Orthorhombic GaIn4As4N from first principles

This crystal was modelled from GaAl4N5 (Imm2; itself made from AlN by substitution) by replacing Al by In, then replacing 80% of the N by As in an ordered pattern.

Structure relaxed by r2SCAN in our DFT code. Relaxed separately: the hybrid HSE06 (our DFT code), PBEsol (our DFT code) and the machine-learned potential PET-OMat-S.

Computing times, on virtual CPUs of a shared AMD EPYC server
Method | k-points | One run
r2SCAN (our DFT code) | 9×9×9 | 2.7 min on 2 CPUs
PBEsol (our DFT code) | 9×9×9 | 3.8 min on 1 CPU
r2SCAN+SOC (our DFT code) | 9×9×9 | 2.8 min on 6 CPUs
TASK (VASP) | 9×9×9 | not given
HSE06 (our DFT code) | 9×9×9 | 1.9 min on 16 CPUs
PET-OMat-S | n/a | under 1 s on 1 CPU
One run is the wall time to compute the 10-atom cell from scratch, at fixed geometry with those k-points, plus any analysis of its bands, orbitals and charges, which differs between methods.

A machine-learned potential finds that this structure, once disturbed, distorts and gains at least 28 meV per atom. HSE06 tends to make a metal's bands too wide and its moments too large, so a GGA is often nearer to measurement. The density of states is a broadened average over interpolated bands, and can be 20% or more from the value at the Fermi level itself.

Property | r2SCAN | HSE06 | PBEsol | PET-OMat-S
Formation energy (eV/atom) | −0.203 | −0.147 | −0.056 | −0.078
Volume per atom (Å³) | 24.30 | 24.27 | 24.00 | 25.24
Density of states within 0.4 eV of E_F (states/eV per atom) | 0.06 | 0.03 | 0.09 | n/a

It has no band gap in r2SCAN. It has none in HSE06 either.

At 0 K, r2SCAN finds it unstable, with imaginary vibration at the zone centre (down to 144i cm⁻¹).

{"space_group": "Imm2 (No. 44)", "abc_angstrom": [4.077, 20.981, 5.681], "angles": [90, 90, 90], "sites": [["As", "4d", 0, 0.0877, 0.2341], ["As", "4d", 0, 0.3076, 0.2402], ["N", "2b", 0, 0.5, 0.2695], ["In", "4d", 0, 0.4194, 0.0242], ["In", "4d", 0, 0.1985, 0.0199], ["Ga", "2a", 0, 0, 0.9437]]}